Relaxed structures: VSnS4

Sheets with different numbers of (100) layers were taken from layered VSnS4, stacked as in the bulk. Indices refer to the conventional cell of the ordered crystal (P2/m). On the hexagonal axes of the simpler crystal in which V and Sn aren't told apart, (100) is of the type {0001}. Each sheet stands free in vacuum, and its atoms and in-plane lattice relaxed.

A sheet of VSnS4 (P2/m), 1 layer, spin-polarized, relaxed in PBE+D3(BJ) (GPAW):
6
Lattice="3.4333 0 0 0 6.2216 0 0 0 15.8533" pbc="T T F"
S 1.717 1.216 6.478
S 0 4.048 6.529
Sn 0 0 7.927
V 1.717 3.111 7.927
S 0 2.173 9.324
S 1.717 5.006 9.375

A sheet of VSnS4 (P2/m), 2 layers, spin-polarized, relaxed in PBE+D3(BJ) (GPAW):
12
Lattice="3.4406 0 0 0 6.2412 0 0 0 21.267" pbc="T T F"
S 1.72 1.275 6.419
S 0 4.007 6.512
Sn 0 6.228 7.72
V 1.72 3.154 8.035
S 0 2.135 9.284
S 1.72 5.069 9.291
S 1.72 1.097 11.976
S 0 4.031 11.983
V 1.72 3.012 13.232
Sn 0 6.179 13.547
S 0 2.16 14.755
S 1.72 4.891 14.848
